Crystal record: HfZrN (P-421m)

HfZrN was derived from Hf2N (P42/mnm) by making a 2 + 2 superlattice of Hf and Zr (001) planes.

Structure relaxed by PBEsol in the program Quantum ESPRESSO. Relaxed separately: the machine-learned potential SevenNet-l3i5.

Computing times, on virtual CPUs of a shared server
Method | k-points | One run
PBEsol (Quantum ESPRESSO) | 6×6×5 | 2.4 min on 6 CPUs
SevenNet-l3i5 | n/a | 1.4 s on 1 CPU
One run is the wall time to compute the 12-atom cell from scratch, at fixed geometry with those k-points, plus any analysis of its bands, orbitals and charges, which differs between methods.

The density of states is a broadened average over interpolated bands, and can be 20% or more from the value at the Fermi level itself.

The crystal is tetragonal (P-421m). Its primitive cell in extended XYZ format, in Å:
12
Lattice="5.3315 0 0 0 5.3315 0 0 0 6.4996" pbc="T T T"
N 0 0 6.464
N 0 0 3.285
N 2.666 2.666 1.66
N 2.666 2.666 4.84
Zr 3.751 3.751 6.498
Zr 1.581 1.581 6.498
Zr 1.085 4.246 1.627
Zr 4.246 1.085 1.627
Hf 3.758 3.758 3.251
Hf 1.574 1.574 3.251
Hf 1.092 4.239 4.873
Hf 4.239 1.092 4.873

At 0 K, SevenNet-l3i5 finds no imaginary vibration in a supercell of 48 atoms.

Property | PBEsol | SevenNet-l3i5
Formation energy (eV/atom) | −1.400 | −1.264
Volume per atom (Å³) | 15.40 | 15.96
Bulk modulus (GPa) | n/a | 171
Density of states within 0.4 eV of E_F (states/eV per atom) | 0.46 | n/a

It has no band gap in PBEsol, and the states at the Fermi level are mainly Zr d and Hf d.